CsLiTe (P-6m2)

This crystal was derived from CsLiS (P-6m2) by replacing S by Te.

Method
We optimised the atoms and lattice with plane-wave r2SCAN in VASP, keeping the symmetry. We then ran the hybrid HSE06 (VASP) on the result.

Computing times, on virtual CPUs of a shared Intel Xeon server
Method | k-points | One run
r2SCAN (VASP) | 9×9×6 | not given
r2SCAN+D3(BJ) (GPAW) | 9×9×6 | 61 s on 2 CPUs
TASK (VASP) | 9×9×6 | not given
HSE06 (VASP) | 5×5×3 | not given
DD-PBE0 (VASP) | 5×5×3 | not given
RPA@r2SCAN (VASP) | n/a | not given
One run is the wall time to compute the 3-atom cell from scratch, at fixed geometry with those k-points, plus any analysis of its bands, orbitals and charges, which differs between methods. One run of DD-PBE0 (VASP) leaves out the run for its permittivity. The RPA's time for a cell covers about twenty starts of its program, on the primitive cell and several k-meshes, which count as one run.

Spin-orbit coupling is left out of the gap, though the crystal holds Te. A mobility here is the drift mobility that phonons alone allow, with no impurities, defects or alloy disorder; a Hall mobility can be 0.6 to 2 times that. It is from the Boltzmann equation at the r2SCAN geometry, with bands fitted to a separate HSE06 run and spin–orbit coupling added. The phonons and couplings are PBEsol's, as the program for them takes no meta-GGA. The phonons are adjusted to match the speeds of sound and zone-centre vibrations of r2SCAN (VASP), and PBEsol's permittivity is lowered by a rule tuned to measured ones. In tests with r2SCAN the mobility was 0.7 to 1.2 times the highest measured one for the purest crystals (Si, Ge, GaAs and InP). Across 33 crystals this ratio was typically 1.3, as it was with PBEsol, and between 0.8 and 5 in four cases out of five. A change of under about 10% can be numerical.

Structure
Hexagonal, P-6m2 (No. 187), with a = 4.814 Å, c = 5.659 Å
Li 1d (1/3, 2/3, 1/2)
Te 1f (2/3, 1/3, 1/2)
Cs 1a (0, 0, 0)

Stability
At 0 K, r2SCAN finds no imaginary vibration at the zone centre. The RPA's numerical error is about 5 meV per atom in a crystal with a clear gap and 15 in one without, or at times three times that, so it doesn't resolve smaller differences. In RPA@r2SCAN (VASP), at the r2SCAN geometry, this crystal's formation energy from the elements is −1.237 eV/atom.

Properties
Property | Method and value
Band gap (eV) | r2SCAN gives 2.39, HSE06 gives 2.70
Formation energy (eV/atom) | r2SCAN gives −1.225
Volume per atom (Å³) | r2SCAN gives 37.86
Electron mobility at 300 K (mean over directions), in cm²/(V s) | r2SCAN gives 80.2

In r2SCAN the gap is nearly direct; the valence edge is mainly Te p; the conduction edge is mainly Te s and Cs s. TASK in the program VASP disagrees on the band gap, giving 4.26 eV. Local-orbital PBEsol+D3(BJ) in the program SIESTA disagrees on the volume per atom, giving 33.97 Å³.